Trigonal NiAu3As8 from first principles

The starting structure is a calculated one, made by putting other elements into a structure from the Materials Project or the Crystallography Open Database and relaxing it with the learned potential PET-OMat.

How was it computed?
Structure relaxed by r2SCAN in a DFT program. Relaxed separately: PBEsol, the machine-learned potential MACE-MPA-0 and the hybrid HSE06.

Computing times, on virtual CPUs of a shared AMD EPYC server
Method | k-points | One run
r2SCAN | 6×6×6 | 88 s on 1 CPU
PBEsol | 6×6×6 | 69 s on 1 CPU
r2SCAN+rVV10 | 6×6×6 | 61 s on 1 CPU
HSE06 | 6×6×6 | 66 s on 12 CPUs
MACE-MPA-0 | n/a | under 1 s on 1 CPU
PBEsol+DMFT (w2dynamics) | 6×6×6 | not given
One run is the wall time to compute the 12-atom cell from scratch, at fixed geometry with those k-points, plus any analysis of its bands, orbitals and charges, which differs between methods. DMFT's k-points and times are for primitive cells, which can have fewer atoms, and one run covers its bands and all the iterations of its loop.

The properties listed below are for a state with no moment on Ni. HSE06 tends to make a metal's bands too wide and its moments too large, so a GGA is often nearer to measurement. The density of states is a broadened average over interpolated bands, and can be 20% or more from the value at the Fermi level itself. The k-mesh alone can make changes of about 3% in the density of states, so its trend here is hardly resolved.

Where are the atoms?
The crystal is trigonal (R-3). Its primitive cell in fractional coordinates:
a, b, c = 6.119, 6.119, 6.119 Å; α, β, γ = 90.05°, 90.05°, 90.05°
Ni 0 0 0
As 0.3858 0.3858 0.3858
As 0.6142 0.6142 0.6142
As 0.8932 0.1065 0.6333
As 0.1068 0.8935 0.3667
As 0.6333 0.8932 0.1065
As 0.3667 0.1068 0.8935
As 0.1065 0.6333 0.8932
As 0.8935 0.3667 0.1068
Au 0.5 0.5 0
Au 0 0.5 0.5
Au 0.5 0 0.5

What does the calculation predict?
Property | r2SCAN | PBEsol | MACE-MPA-0 | HSE06
Formation energy (eV/atom) | −0.070 | −0.089 | −0.075 | −0.042
Bulk modulus (GPa) | n/a | 113 | 91 | 109
Density of states within 0.4 eV of E_F (states/eV per atom) | 0.41 | 0.42 | n/a | 0.36
Shear modulus (GPa) | n/a | 46 | 36 | 48

What is known of its stability?
At 0 K, PBEsol finds no imaginary vibration at the zone centre.